Computed properties of ZrCo3Al2 (P4/mmm)

ZrCo3Al2 was built from TiCo3Al2 (P4/mmm) by replacing Ti by Zr.

Method
VASP relaxed the cell in PBEsol, with PBE PAW potentials (Al, Co, Zr_sv), a 500 eV cutoff, Gaussian smearing of 0.1 eV. That geometry also served for the hybrid HSE06 (our DFT code). A copy was also relaxed with the machine-learned potential MACE-MPA-0 and r2SCAN (our DFT code).

Computing times, on virtual CPUs of a shared AMD EPYC server
Method | k-points | One run
PBEsol (VASP) | 14×14×5 | not given
r2SCAN-L (VASP) | 14×14×5 | not given
r2SCAN (our DFT code) | 14×14×5 | 28 s on 1 CPU
HSE06 (our DFT code) | 11×11×4 | 49 s on 4 CPUs
HISS (our DFT code) | 11×11×4 | 38 s on 4 CPUs
RPA@PBEsol (VASP) | n/a | not given
MACE-MPA-0 | n/a | under 1 s on 1 CPU
PBEsol+DMFT (w2dynamics) | 18×18×6 | not given
One run is the wall time to compute the 6-atom cell from scratch, at fixed geometry with those k-points, plus any analysis of its bands, orbitals and charges, which differs between methods. The RPA's time for a cell covers about twenty starts of its program, on the primitive cell and several k-meshes, which count as one run. DMFT's k-points and times are for primitive cells, which can have fewer atoms, and one run covers its bands and all the iterations of its loop.

The properties listed below are for a state with no moment on Co. HSE06 tends to make a metal's bands too wide and its moments too large, so a GGA is often nearer to measurement. The density of states is a broadened average over interpolated bands, and can be 20% or more from the value at the Fermi level itself.

Structure
The crystal is tetragonal (P4/mmm). Its primitive cell in POSCAR format:
ZrCo3Al2
1.0
2.863 0 0
0 2.863 0
0 0 9.2502
Al Zr Co
2 1 3
Direct
0 0 0.3453
0 0 0.6547
0 0 0
0.5 0.5 0.5
0.5 0.5 0.195
0.5 0.5 0.805

Properties
Property | PBEsol | HSE06 | MACE-MPA-0 | r2SCAN
Formation energy (eV/atom) | −0.476 | n/a | −0.446 | −0.367
Volume per atom (Å³) | 12.64 | n/a | 13.14 | 12.75
Bulk modulus (GPa) | 179 | n/a | 164 | 180
Density of states at E_F (states/eV per atom) | 0.61 | 0.36 | n/a | 0.51
Shear modulus (GPa) | 83 | n/a | 77 | 96
Debye temperature from elasticity (K) | 491 | n/a | 475 | 526
Highest phonon at Γ (cm⁻¹) | 384 | n/a | 337 | 393

It has no band gap in PBEsol, and the states at the Fermi level are mainly Co d. It has none in HSE06 or HISS either. Dynamical mean-field theory (PBEsol+DMFT in w2dynamics; U = 7.3 eV and J = 0.88 eV on Co d) describes the paramagnet at 600 K. Such results depend on U and J. The paramagnet is a Fermi liquid. It has a mass enhancement of 1.4 and no large unscreened d moment.

Stability
At 0 K, PBEsol finds no imaginary vibration at the zone centre. The RPA's numerical error is about 5 meV per atom in a crystal with a clear gap and 15 in one without (40 in a magnetic metal), or at times three times that, so it doesn't resolve smaller differences. Its formation energies count from magnetic elements whose own energies can be 0.1 to 0.2 eV per atom off. In RPA@PBEsol (VASP), at the PBEsol geometry and so with some strain energy, this crystal's formation energy from the elements is −0.360 eV/atom.